Relaxed structures from a DFT study of interstitial Mo in Nb2O5 (C2/c)

They can include metastable forms and reference structures, such as a clean host or a free molecule. Learned potentials proposed many of the starting structures, and made any amorphous part.

A periodic cell (MoNb20O50, charge +1, net moment 1 μB), relaxed in HSE06:
71
Lattice="6.3972 -7.3394 0.0298 -7.8231 -2.4465 5.3619 -4.9713 -7.3394 -5.4214" pbc="T T T"
Nb -0.747 -13.48 -4.081
Nb -3.579 -11.046 -4.073
O -5.348 -6.785 -4.096
Nb -3.56 -6.158 -4.09
O -1.743 -15.007 -3.393
O -1.738 -10.146 -3.411
O -4.225 -9.524 -2.861
O 2.221 -11.953 -2.847
O -0.748 -12.499 -2.602
O -7.158 -10.041 -2.593
O -0.746 -7.663 -2.582
O -3.237 -11.894 -2.045
O 3.126 -9.404 -2.027
O -3.286 -7.005 -2.016
Nb -4.245 -13.413 -1.368
O -6.034 -12.779 -1.393
Nb -1.454 -10.982 -1.367
Nb 2.135 -10.937 -1.374
O 0.345 -10.328 -1.409
Nb -4.275 -8.558 -1.362
Nb -7.869 -8.497 -1.445
O -6.072 -7.901 -1.403
Nb -1.588 -6.086 -1.339
Nb 2.149 -5.999 -1.313
O 0.288 -5.379 -1.296
O -2.431 -14.324 -0.728
O -8.828 -11.866 -0.732
O -2.452 -9.454 -0.711
O 3.939 -6.984 -0.717
O -2.481 -4.518 -0.689
O -4.938 -14.954 -0.176
O -4.949 -10.062 -0.189
O 1.434 -7.584 -0.158
O -4.94 -5.128 -0.201
O 1.465 -2.701 -0.123
O -7.857 -14.393 0.083
O -1.396 -11.945 0.12
O -1.458 -7.086 0.136
O -1.478 -2.136 0.117
O -7.826 -9.393 0.197
O -10.34 -10.128 0.633
O -3.944 -7.661 0.639
O -3.971 -2.751 0.648
O -3.972 -12.564 0.654
O 2.434 -5.219 0.683
Nb -8.603 -11.156 1.223
O -6.787 -11.679 1.261
Nb -4.973 -11.041 1.313
O -0.364 -9.231 1.336
Nb -2.161 -8.599 1.314
Nb 1.413 -8.559 1.328
O -6.633 -6.784 1.305
Nb -8.546 -6.086 1.283
Nb -4.847 -6.072 1.296
O -0.389 -4.32 1.321
Nb -2.172 -3.629 1.302
O -9.539 -7.766 1.94
O -3.183 -10.115 1.976
O -3.138 -5.2 1.985
Mo -7.539 -8.439 2.066
O -5.728 -9.462 2.409
O -5.643 -4.607 2.529
O 0.743 -7.067 2.568
O -2.184 -7.597 2.802
O -8.588 -5.169 2.809
O -4.658 -6.968 3.378
O -4.66 -2.103 3.379
Nb -2.885 -10.951 3.999
O -1.083 -10.329 4.021
Nb -2.846 -6.097 4.008
Nb -5.69 -3.623 4.009

A periodic cell (MoNb20O50), relaxed in HSE06:
71
Lattice="6.3972 -7.3394 0.0298 -7.8231 -2.4465 5.3619 -4.9713 -7.3394 -5.4214" pbc="T T T"
Nb -3.523 -11.036 -4.064
O -5.339 -6.818 -4.065
Nb -0.747 -13.492 -4.039
Nb -3.598 -6.096 -3.997
O -1.733 -15.023 -3.4
O -1.762 -10.124 -3.377
O 2.125 -11.914 -2.817
O -4.236 -9.535 -2.844
O -7.133 -10.057 -2.633
O -0.763 -7.583 -2.569
O -0.739 -12.517 -2.539
O -3.208 -11.886 -2.042
O 3.153 -9.427 -1.968
O -3.26 -7.016 -2.031
Nb -4.126 -13.471 -1.392
O -5.974 -12.689 -1.407
Nb -1.464 -10.994 -1.352
Nb -7.808 -8.569 -1.417
O -6.026 -7.919 -1.365
Nb -1.456 -6.091 -1.351
O 0.347 -10.328 -1.332
Nb -4.235 -8.57 -1.345
Nb 2.152 -6.075 -1.337
O 0.341 -5.453 -1.329
Nb 2.135 -10.889 -1.247
O -8.849 -11.902 -0.772
O -2.402 -14.353 -0.739
O -2.437 -9.454 -0.691
O 3.968 -6.983 -0.664
O -2.459 -4.553 -0.708
O -4.966 -15.036 -0.325
O -4.922 -10.11 -0.16
O 1.472 -7.625 -0.133
O -4.939 -5.167 -0.149
O 1.466 -2.721 -0.128
O -1.508 -11.974 0.138
O -7.86 -9.512 0.086
O -1.479 -7.072 0.13
O -1.467 -2.181 0.11
O -7.799 -14.375 0.233
Mo -5.939 -13.422 0.589
O -10.368 -10.125 0.599
O -3.966 -2.8 0.648
O -3.956 -12.71 0.696
O -3.949 -7.689 0.687
O 2.457 -5.231 0.707
O -6.909 -11.717 1.271
Nb -8.695 -10.984 1.296
O -0.371 -9.239 1.336
O -6.728 -6.806 1.327
Nb -8.52 -6.177 1.336
Nb -4.936 -6.148 1.34
O -0.354 -4.347 1.337
Nb -2.133 -3.716 1.305
Nb -5.001 -11.052 1.368
Nb -2.173 -8.605 1.359
Nb 1.412 -8.572 1.369
O -3.148 -10.129 2.012
O -9.577 -7.674 1.957
O -3.141 -5.231 1.995
O 0.733 -7.064 2.489
O -5.646 -4.635 2.537
O -5.709 -9.533 2.561
O -2.15 -7.597 2.842
O -8.563 -5.17 2.798
O -4.66 -2.118 3.34
O -4.654 -7.017 3.388
Nb -2.86 -10.953 4.029
O -1.07 -10.348 4.03
Nb -2.83 -6.046 4.009
Nb -5.662 -3.628 4.015

A periodic cell (MoNb20O50, charge +4, net moment 2 μB), relaxed in HSE06:
71
Lattice="6.3972 -7.3394 0.0298 -7.8231 -2.4465 5.3619 -4.9713 -7.3394 -5.4214" pbc="T T T"
O -5.307 -6.77 -4.085
Nb -3.525 -6.142 -4.103
Nb -0.686 -13.443 -4.041
Nb -3.636 -11.029 -4.044
O -1.725 -15.006 -3.386
O -1.748 -10.157 -3.371
O 2.294 -11.966 -2.83
O -4.246 -9.522 -2.837
O -0.681 -7.588 -2.719
O -0.73 -12.488 -2.562
O -7.149 -10.061 -2.574
O -3.231 -11.889 -2.036
O 3.126 -9.4 -2.015
O -3.202 -7.008 -2.024
Nb -7.885 -8.439 -1.547
O 0.344 -5.544 -1.53
Nb -4.241 -13.428 -1.424
O -6.036 -12.773 -1.392
Nb -1.454 -10.933 -1.378
Nb 2.136 -10.936 -1.37
O 0.346 -10.331 -1.412
O -6.078 -7.881 -1.399
Nb -4.291 -8.543 -1.344
Nb -1.615 -6.116 -1.275
Nb 2.264 -6.021 -1.17
O -2.432 -14.298 -0.75
O -8.82 -11.862 -0.742
O -2.453 -9.437 -0.699
O 3.926 -6.976 -0.681
O -2.458 -4.551 -0.681
O -4.913 -14.934 -0.176
O -4.943 -5.147 -0.186
O -4.957 -10.021 -0.145
O 1.429 -7.621 -0.144
O 1.468 -2.7 -0.096
O -7.872 -14.382 0.11
O -1.481 -2.145 0.143
O -1.39 -11.904 0.152
O -7.8 -9.382 0.167
O -1.451 -7.058 0.183
O -10.329 -10.131 0.61
O -3.965 -2.786 0.644
O -3.976 -12.532 0.66
O -3.959 -7.65 0.656
O 2.405 -5.239 0.682
Nb -8.65 -11.24 1.146
Nb -8.652 -5.906 1.226
O -6.798 -11.668 1.271
Nb -5.019 -11.003 1.35
O -0.399 -9.256 1.329
Nb -2.193 -8.634 1.346
Nb 1.378 -8.608 1.328
O -6.764 -6.811 1.329
Nb -4.858 -6.058 1.317
O -0.406 -4.352 1.289
Nb -2.193 -3.637 1.331
Mo -7.473 -8.531 1.875
O -9.389 -7.688 1.872
O -3.207 -10.116 2.009
O -3.178 -5.225 2.002
O -5.729 -9.425 2.474
O 0.732 -7.077 2.527
O -5.691 -4.644 2.542
O -2.194 -7.611 2.829
O -8.598 -5.148 2.818
O -4.687 -7.002 3.396
O -4.666 -2.112 3.357
Nb -2.88 -10.977 4.034
O -1.098 -10.327 4.027
Nb -2.807 -6.121 3.998
Nb -5.711 -3.618 4.003

A periodic cell (MoNb20O50, charge +3, net moment 1 μB), relaxed in HSE06:
71
Lattice="6.3972 -7.3394 0.0298 -7.8231 -2.4465 5.3619 -4.9713 -7.3394 -5.4214" pbc="T T T"
Nb -3.602 -11.05 -4.064
O -5.34 -6.782 -4.081
Nb -3.55 -6.153 -4.099
Nb -0.714 -13.444 -4.05
O -1.733 -15.007 -3.379
O -1.749 -10.15 -3.384
O 2.245 -11.962 -2.833
O -4.244 -9.533 -2.845
O -0.7 -7.577 -2.706
O -0.739 -12.496 -2.566
O -7.141 -10.055 -2.567
O -3.233 -11.892 -2.038
O 3.116 -9.391 -2.024
O -3.235 -7.019 -2.006
Nb -7.878 -8.452 -1.531
O 0.314 -5.518 -1.544
Nb -4.244 -13.421 -1.386
O -6.032 -12.769 -1.385
Nb -1.468 -10.959 -1.354
Nb 2.116 -10.928 -1.376
O 0.339 -10.32 -1.416
O -6.083 -7.89 -1.391
Nb -4.292 -8.578 -1.344
Nb -1.64 -6.118 -1.283
Nb 2.274 -6.065 -1.252
O -2.428 -14.306 -0.724
O -8.814 -11.854 -0.734
O -2.457 -9.435 -0.692
O 3.925 -6.986 -0.713
O -2.462 -4.545 -0.678
O -4.936 -14.951 -0.18
O -4.956 -10.034 -0.151
O -4.929 -5.133 -0.199
O 1.427 -7.594 -0.143
O 1.472 -2.709 -0.11
O -7.861 -14.381 0.114
O -1.405 -11.912 0.144
O -1.473 -2.132 0.14
O -7.837 -9.352 0.192
O -1.444 -7.059 0.179
O -10.345 -10.139 0.615
O -3.964 -2.764 0.648
O -3.981 -12.547 0.656
O -3.936 -7.647 0.655
O 2.415 -5.236 0.674
Nb -8.639 -11.206 1.194
O -6.79 -11.656 1.268
Nb -4.986 -11.061 1.328
O -0.389 -9.242 1.328
Nb -2.19 -8.626 1.348
Nb 1.383 -8.584 1.332
O -6.651 -6.779 1.319
Nb -8.561 -6.041 1.256
Nb -4.806 -6.042 1.308
O -0.396 -4.341 1.283
Nb -2.171 -3.617 1.319
Mo -7.562 -8.4 1.868
O -9.516 -7.744 1.915
O -3.204 -10.12 2.005
O -3.138 -5.206 2.007
O -5.743 -9.376 2.442
O -5.655 -4.631 2.538
O 0.742 -7.077 2.558
O -2.194 -7.605 2.827
O -8.597 -5.194 2.832
O -4.667 -6.99 3.407
O -4.662 -2.111 3.363
Nb -2.859 -11.005 3.997
O -1.09 -10.333 4.011
Nb -2.82 -6.102 4.017
Nb -5.693 -3.624 4.008

A periodic cell (MoNb20O50, charge +6), relaxed in DD-RSH-CAM:
71
Lattice="6.3972 -7.3394 0.0298 -7.8231 -2.4465 5.3619 -4.9713 -7.3394 -5.4214" pbc="T T T"
Nb -0.577 -13.386 -4.093
O -5.243 -6.759 -4.085
Nb -3.469 -6.151 -4.076
Nb -3.689 -10.949 -3.981
O -1.679 -14.987 -3.425
O -1.727 -10.169 -3.337
O 2.385 -11.997 -2.804
O -4.232 -9.504 -2.799
O -0.64 -7.521 -2.77
O -0.723 -12.499 -2.594
O -7.173 -10.077 -2.581
O -3.229 -11.921 -2.041
O 3.087 -9.397 -2.03
O -3.146 -7.033 -2.01
Nb -7.89 -8.367 -1.73
O 0.364 -5.594 -1.542
Nb -4.205 -13.479 -1.447
O -6.017 -12.852 -1.407
Nb -1.448 -10.976 -1.373
Nb 2.15 -10.963 -1.355
O 0.353 -10.413 -1.409
O -6.079 -7.928 -1.401
Nb -4.287 -8.522 -1.297
Nb -1.587 -6.106 -1.245
Nb 2.233 -5.942 -1.01
O -2.421 -14.337 -0.771
O -8.796 -11.887 -0.755
O -2.448 -9.485 -0.682
O 3.897 -6.959 -0.667
O -2.462 -4.567 -0.649
O 1.43 -7.64 -0.157
O -4.848 -14.952 -0.136
O -4.931 -10.048 -0.126
O -4.941 -5.172 -0.13
O 1.496 -2.654 -0.038
O -7.881 -14.367 0.097
O -1.367 -11.977 0.142
O -1.529 -2.143 0.125
O -7.699 -9.338 0.211
O -1.463 -7.081 0.185
O -3.971 -12.579 0.638
O -10.241 -10.13 0.596
O -3.966 -7.665 0.646
O -3.983 -2.798 0.632
O 2.374 -5.2 0.698
Nb -8.67 -11.343 1.061
Nb -8.635 -5.909 1.238
O -6.811 -11.616 1.284
Nb -4.973 -11.086 1.313
O -0.436 -9.281 1.296
Nb -2.225 -8.66 1.313
Nb 1.317 -8.644 1.291
O -0.424 -4.308 1.287
Nb -2.218 -3.63 1.32
O -6.84 -6.95 1.383
Nb -4.878 -6.068 1.365
Mo -7.392 -8.705 1.805
O -9.233 -7.722 1.898
O -3.282 -10.11 2.009
O -3.199 -5.255 2.016
O -5.832 -9.334 2.384
O 0.767 -7.123 2.511
O -5.715 -4.686 2.572
O -2.201 -7.65 2.812
O -8.648 -5.119 2.796
O -4.662 -2.125 3.33
O -4.699 -7.049 3.388
Nb -2.768 -6.172 3.921
Nb -2.924 -10.968 4.036
O -1.117 -10.365 4.02
Nb -5.737 -3.613 3.998

A periodic cell (MoNb20O50, charge +5, net moment 1 μB), relaxed in DD-RSH-CAM:
71
Lattice="6.3972 -7.3394 0.0298 -7.8231 -2.4465 5.3619 -4.9713 -7.3394 -5.4214" pbc="T T T"
Nb -0.717 -13.61 -4.193
O -5.325 -6.756 -4.066
Nb -3.55 -11.149 -4.021
Nb -3.5 -6.151 -4.033
O -1.7 -15.046 -3.415
O -1.701 -10.165 -3.349
O -4.212 -9.544 -2.81
O 2.202 -11.999 -2.733
O -7.059 -10.064 -2.602
O -0.665 -12.63 -2.451
O -0.788 -7.65 -2.516
O -3.193 -11.87 -2.039
O 3.179 -9.457 -2.012
O -3.263 -7.04 -1.973
Nb -1.497 -10.72 -1.49
Nb -7.97 -8.796 -1.448
Nb -4.229 -8.587 -1.369
Nb -4.212 -13.408 -1.339
O -5.971 -12.805 -1.316
Nb 2.226 -10.929 -1.321
O 0.331 -10.407 -1.335
O -6.08 -7.797 -1.347
Nb -1.484 -6.147 -1.291
Nb 2.08 -6.106 -1.278
O 0.321 -5.5 -1.332
Nb -6.612 -6.013 -0.804
O -2.142 -14.331 -0.718
O -8.821 -11.912 -0.66
O -2.458 -9.372 -0.624
O 3.979 -7.005 -0.597
O -2.504 -4.59 -0.636
O -5.032 -5.262 -0.164
O -4.751 -14.916 -0.082
O -4.912 -9.972 -0.092
O 1.464 -7.627 -0.109
O 1.483 -2.753 -0.052
O -1.4 -12.006 -0.036
O -7.838 -9.536 0.148
O -1.489 -2.216 0.112
O -7.848 -14.402 0.176
O -1.523 -7.085 0.204
O -3.859 -12.541 0.703
O -10.333 -10.12 0.692
O 2.454 -5.265 0.723
O -3.968 -2.81 0.694
O -4.02 -7.568 0.848
O -6.745 -6.626 1.16
Nb -8.515 -11 1.324
O -0.368 -4.361 1.343
Nb -2.151 -3.72 1.306
O -6.716 -11.614 1.354
Nb -4.946 -10.973 1.387
O -0.334 -9.216 1.429
Nb 1.459 -8.598 1.371
Nb -8.693 -6.145 1.413
Nb -2.08 -8.588 1.468
Mo -4.814 -6.204 1.625
O -3.13 -10.099 2.061
O -9.55 -7.681 2.065
O -3.162 -5.219 2.071
O -5.618 -9.515 2.598
O -5.643 -4.669 2.615
O 0.83 -7.098 2.652
O -8.528 -5.162 2.847
O -2.16 -7.584 2.915
O -4.665 -7 3.432
O -4.662 -2.16 3.411
Nb -2.824 -10.988 4.05
Nb -2.807 -6.076 4.136
Nb -5.707 -3.763 4.142
O -7.453 -3.034 4.088

A periodic cell (MoNb20O50, charge +4), relaxed in DD-RSH-CAM:
71
Lattice="6.3972 -7.3394 0.0298 -7.8231 -2.4465 5.3619 -4.9713 -7.3394 -5.4214" pbc="T T T"
O 1.065 -14.085 -4.073
Nb -0.682 -13.359 -4.105
Nb -3.623 -11.039 -4.053
Nb -3.547 -6.158 -4.079
O -1.707 -14.983 -3.401
O -1.747 -10.166 -3.355
O 2.289 -11.987 -2.804
O -4.227 -9.543 -2.815
O -0.726 -7.585 -2.726
O -0.751 -12.493 -2.593
O -7.157 -10.053 -2.585
O -3.234 -11.916 -2.039
O 3.102 -9.399 -2.033
O -3.228 -7.037 -2.001
Nb -7.882 -8.37 -1.688
O 0.297 -5.569 -1.61
Nb -4.237 -13.436 -1.382
O -6.029 -12.812 -1.396
Nb -1.475 -10.968 -1.354
Nb 2.125 -10.946 -1.363
O 0.339 -10.382 -1.412
O -6.091 -7.934 -1.393
Nb -4.286 -8.592 -1.324
Nb -1.638 -6.14 -1.265
Nb 2.28 -6.07 -1.232
O -2.414 -14.32 -0.727
O -8.798 -11.842 -0.718
O -2.457 -9.458 -0.683
O 3.914 -6.985 -0.72
O -2.464 -4.569 -0.666
O -4.918 -5.129 -0.157
O -4.896 -14.94 -0.132
O -4.936 -10.027 -0.117
O 1.423 -7.585 -0.12
O 1.495 -2.682 -0.071
O -7.87 -14.349 0.1
O -1.421 -11.933 0.134
O -1.507 -2.143 0.112
O -7.772 -9.304 0.244
O -1.455 -7.076 0.183
O -3.971 -12.538 0.649
O -10.313 -10.119 0.614
O -3.974 -2.755 0.645
O -3.938 -7.641 0.66
O 2.399 -5.219 0.652
Nb -8.653 -11.242 1.206
Nb -8.554 -6.022 1.243
O -6.79 -11.625 1.272
Nb -4.98 -11.069 1.339
O -0.417 -9.233 1.321
Nb 1.335 -8.601 1.323
O -6.67 -6.765 1.346
Nb -4.825 -6.048 1.331
O -0.408 -4.302 1.278
Nb -2.191 -3.609 1.314
Nb -2.222 -8.617 1.352
Mo -7.574 -8.466 1.79
O -9.445 -7.736 1.929
O -3.234 -10.105 2.027
O -3.148 -5.203 2.026
O -5.802 -9.32 2.434
O 0.769 -7.105 2.58
O -5.632 -4.631 2.576
O -2.208 -7.6 2.82
O -8.616 -5.179 2.803
O -4.664 -7.001 3.411
O -4.643 -2.103 3.363
Nb -2.86 -11.01 3.988
O -1.089 -10.372 4.019
Nb -2.819 -6.083 3.979
Nb -5.68 -3.617 4.027

A periodic cell (MoNb20O50, charge +3, net moment 3 μB), relaxed in DD-RSH-CAM:
71
Lattice="6.3972 -7.3394 0.0298 -7.8231 -2.4465 5.3619 -4.9713 -7.3394 -5.4214" pbc="T T T"
Nb -0.706 -13.455 -4.052
O -5.309 -6.728 -4.085
Nb -3.522 -6.132 -4.088
Nb -3.608 -11.018 -4.047
O -1.727 -14.998 -3.386
O -1.745 -10.138 -3.393
O 2.308 -11.968 -2.81
O -4.224 -9.527 -2.819
O -0.747 -7.619 -2.676
O -0.752 -12.48 -2.593
O -7.167 -10.039 -2.612
O -3.234 -11.893 -2.042
O 3.127 -9.415 -2.021
O -3.215 -7.006 -2.014
Nb -7.876 -8.466 -1.504
O 0.347 -5.552 -1.471
Nb -4.239 -13.426 -1.406
O -6.042 -12.816 -1.389
Nb -1.458 -10.931 -1.406
Nb 2.143 -10.947 -1.354
O 0.351 -10.367 -1.417
O -6.07 -7.919 -1.397
Nb -4.278 -8.55 -1.338
Nb -1.6 -6.124 -1.284
Nb 2.243 -6.032 -1.189
O -2.431 -14.306 -0.741
O -8.844 -11.89 -0.733
O -2.447 -9.437 -0.701
O 3.925 -6.988 -0.679
O -2.451 -4.563 -0.679
O -4.925 -5.131 -0.167
O -4.898 -14.923 -0.149
O -4.936 -10.014 -0.121
O 1.452 -7.605 -0.116
O 1.468 -2.693 -0.087
O -7.889 -14.4 0.078
O -1.428 -11.895 0.112
O -7.853 -9.45 0.095
O -1.498 -2.163 0.108
O -1.467 -7.056 0.175
O -3.964 -12.524 0.649
O -10.339 -10.118 0.614
O -3.969 -2.771 0.638
O -3.956 -7.643 0.651
O 2.412 -5.226 0.673
Nb -8.631 -11.18 1.166
Nb -8.604 -5.938 1.209
O -6.789 -11.626 1.274
O -0.39 -9.203 1.333
Nb -2.192 -8.617 1.343
Nb 1.4 -8.593 1.346
O -6.747 -6.737 1.282
Nb -4.892 -6.073 1.318
O -0.397 -4.302 1.307
Nb -2.195 -3.65 1.322
Nb -4.991 -11.018 1.351
Mo -7.475 -8.554 1.9
O -9.386 -7.693 1.881
O -3.207 -10.103 2.012
O -3.179 -5.212 2.003
O -5.718 -9.45 2.511
O 0.75 -7.08 2.56
O -5.663 -4.638 2.555
O -2.214 -7.605 2.809
O -8.614 -5.133 2.767
O -4.691 -7.015 3.383
O -4.673 -2.118 3.352
Nb -2.888 -10.977 4.024
O -1.098 -10.37 4.025
Nb -2.837 -6.111 3.999
Nb -5.697 -3.626 4.008

A periodic cell (MoNb20O50, charge +2), relaxed in DD-RSH-CAM:
71
Lattice="6.3972 -7.3394 0.0298 -7.8231 -2.4465 5.3619 -4.9713 -7.3394 -5.4214" pbc="T T T"
O 1.054 -14.078 -4.067
Nb -0.753 -13.47 -4.077
Nb -3.583 -11.051 -4.064
Nb -3.553 -6.152 -4.088
O -1.736 -15 -3.378
O -1.734 -10.122 -3.389
O 2.246 -11.97 -2.812
O -4.218 -9.541 -2.84
O -0.659 -7.594 -2.682
O -0.765 -12.486 -2.618
O -7.169 -10.044 -2.595
O -3.237 -11.9 -2.054
O 3.118 -9.413 -2.035
O -3.255 -7.031 -2.029
Nb -4.235 -13.425 -1.368
O -6.029 -12.82 -1.395
Nb -1.466 -10.984 -1.37
Nb 2.124 -10.933 -1.369
O 0.339 -10.362 -1.41
Nb -4.292 -8.583 -1.353
Nb -7.886 -8.508 -1.441
O -6.075 -7.94 -1.41
O 0.274 -5.46 -1.367
Nb -1.659 -6.088 -1.329
Nb 2.178 -6.026 -1.315
O -2.428 -14.332 -0.723
O -8.802 -11.854 -0.723
O -2.449 -9.463 -0.696
O 3.931 -6.992 -0.721
O -2.485 -4.537 -0.673
O -4.915 -14.944 -0.153
O -4.933 -10.054 -0.168
O -4.927 -5.13 -0.178
O 1.448 -7.576 -0.134
O 1.498 -2.697 -0.096
O -7.874 -14.398 0.067
O -1.418 -11.949 0.109
O -1.492 -7.082 0.106
O -1.502 -2.143 0.101
O -7.801 -9.324 0.24
O -3.969 -12.55 0.649
O -10.329 -10.12 0.625
O -3.952 -7.648 0.635
O -3.973 -2.747 0.644
O 2.425 -5.216 0.67
O -6.787 -11.656 1.244
Nb -8.62 -11.179 1.193
Nb -4.988 -11.045 1.317
O -0.37 -9.184 1.335
Nb -2.173 -8.618 1.314
Nb 1.42 -8.55 1.336
O -6.667 -6.778 1.319
Nb -8.572 -6.055 1.27
Nb -4.819 -6.061 1.305
O -0.391 -4.287 1.298
Nb -2.178 -3.608 1.305
O -3.181 -10.112 1.986
O -9.519 -7.73 1.962
O -3.153 -5.192 1.985
Mo -7.508 -8.389 2.063
O -5.704 -9.458 2.418
O 0.76 -7.079 2.586
O -5.643 -4.635 2.553
O -2.21 -7.589 2.777
O -8.603 -5.165 2.793
O -4.668 -6.986 3.386
O -4.653 -2.122 3.388
Nb -2.894 -10.959 3.995
O -1.088 -10.37 4.021
Nb -2.836 -6.115 4.001
Nb -5.697 -3.638 4.016

A periodic cell (MoNb20O50, charge +1, net moment 1 μB), relaxed in DD-RSH-CAM:
71
Lattice="6.3972 -7.3394 0.0298 -7.8231 -2.4465 5.3619 -4.9713 -7.3394 -5.4214" pbc="T T T"
O 1.053 -14.082 -4.066
Nb -0.749 -13.473 -4.089
Nb -3.575 -11.04 -4.066
Nb -3.549 -6.151 -4.081
O -1.738 -14.996 -3.387
O -1.736 -10.134 -3.407
O 2.241 -11.965 -2.82
O -4.209 -9.532 -2.84
O -0.763 -12.489 -2.625
O -7.175 -10.031 -2.615
O -0.748 -7.645 -2.615
O -3.238 -11.902 -2.05
O 3.121 -9.415 -2.032
O -3.279 -7.018 -2.018
Nb -4.239 -13.419 -1.36
O -6.034 -12.819 -1.395
Nb -1.458 -10.985 -1.378
Nb 2.139 -10.945 -1.363
O 0.348 -10.367 -1.409
Nb -4.27 -8.565 -1.354
Nb -7.873 -8.502 -1.448
O -6.071 -7.939 -1.403
Nb -1.594 -6.091 -1.343
Nb 2.156 -6.004 -1.306
O 0.284 -5.426 -1.306
O -2.429 -14.332 -0.725
O -8.825 -11.872 -0.725
O -2.45 -9.464 -0.706
O 3.94 -6.995 -0.715
O -2.479 -4.533 -0.681
O -4.918 -14.945 -0.151
O -4.935 -10.049 -0.167
O -4.924 -5.122 -0.174
O 1.451 -7.574 -0.131
O 1.481 -2.694 -0.102
O -7.871 -14.401 0.06
O -1.412 -11.95 0.094
O -1.477 -7.096 0.113
O -1.498 -2.148 0.095
O -7.838 -9.392 0.183
O -3.981 -12.547 0.646
O -10.34 -10.121 0.627
O -3.945 -7.654 0.634
O -3.973 -2.742 0.645
O 2.433 -5.207 0.679
Nb -8.609 -11.154 1.214
O -6.793 -11.646 1.259
Nb -4.976 -11.03 1.322
O -0.364 -9.192 1.337
Nb -2.166 -8.595 1.308
Nb 1.42 -8.553 1.339
O -6.638 -6.754 1.306
Nb -8.555 -6.07 1.272
Nb -4.849 -6.076 1.306
O -0.388 -4.281 1.319
Nb -2.179 -3.627 1.297
O -9.527 -7.762 1.948
O -3.185 -10.104 1.983
O -3.143 -5.19 1.988
Mo -7.529 -8.433 2.051
O -5.728 -9.468 2.425
O 0.759 -7.076 2.591
O -5.628 -4.617 2.553
O -2.2 -7.589 2.78
O -8.606 -5.159 2.79
O -4.656 -6.98 3.375
O -4.66 -2.113 3.379
Nb -2.891 -10.96 3.993
O -1.084 -10.367 4.022
Nb -2.85 -6.102 3.999
Nb -5.687 -3.629 4.016

A periodic cell (MoNb20O50), relaxed in DD-RSH-CAM:
71
Lattice="6.3972 -7.3394 0.0298 -7.8231 -2.4465 5.3619 -4.9713 -7.3394 -5.4214" pbc="T T T"
Nb -3.52 -11.03 -4.056
O -5.339 -6.783 -4.061
Nb -0.75 -13.482 -4.048
Nb -3.594 -6.09 -3.991
O -1.731 -15.01 -3.396
O -1.763 -10.116 -3.372
O 2.142 -11.916 -2.806
O -4.221 -9.544 -2.82
O -7.151 -10.048 -2.657
O -0.754 -12.506 -2.561
O -0.78 -7.577 -2.594
O -3.208 -11.897 -2.046
O 3.151 -9.437 -1.971
O -3.265 -7.025 -2.036
Nb -4.122 -13.473 -1.384
O -5.977 -12.726 -1.409
Nb -1.468 -10.998 -1.359
Nb -7.814 -8.576 -1.426
O -6.027 -7.959 -1.365
Nb -1.46 -6.099 -1.361
O 0.348 -10.368 -1.328
Nb -4.232 -8.577 -1.336
Nb 2.156 -6.084 -1.33
O 0.341 -5.492 -1.331
Nb 2.14 -10.898 -1.246
O -8.85 -11.914 -0.769
O -2.405 -14.364 -0.737
O -2.438 -9.464 -0.685
O 3.971 -6.992 -0.659
O -2.457 -4.564 -0.705
O -4.956 -15.02 -0.301
O -4.908 -10.105 -0.138
O 1.487 -7.616 -0.11
O -4.922 -5.159 -0.126
O 1.481 -2.713 -0.105
O -1.524 -11.982 0.116
O -7.877 -9.524 0.06
O -1.496 -7.08 0.106
O -1.482 -2.189 0.087
O -7.798 -14.379 0.216
Mo -5.937 -13.415 0.596
O -10.363 -10.116 0.595
O -3.968 -2.79 0.638
O -3.96 -12.704 0.691
O -3.951 -7.678 0.684
O 2.458 -5.218 0.702
O -6.905 -11.692 1.265
Nb -8.694 -10.986 1.286
O -0.372 -9.197 1.337
O -6.728 -6.766 1.327
Nb -8.525 -6.171 1.327
Nb -4.931 -6.14 1.35
O -0.355 -4.308 1.336
Nb -2.139 -3.71 1.296
Nb -4.999 -11.051 1.376
Nb -2.178 -8.597 1.353
Nb 1.418 -8.567 1.376
O -3.144 -10.116 2.018
O -9.576 -7.663 1.96
O -3.139 -5.22 2.002
O 0.752 -7.074 2.514
O -5.694 -9.544 2.583
O -5.631 -4.643 2.561
O -2.165 -7.587 2.822
O -8.579 -5.162 2.774
O -4.664 -2.129 3.334
O -4.655 -7.028 3.389
Nb -2.866 -10.96 4.021
O -1.071 -10.385 4.033
Nb -2.834 -6.051 4.007
Nb -5.659 -3.632 4.024
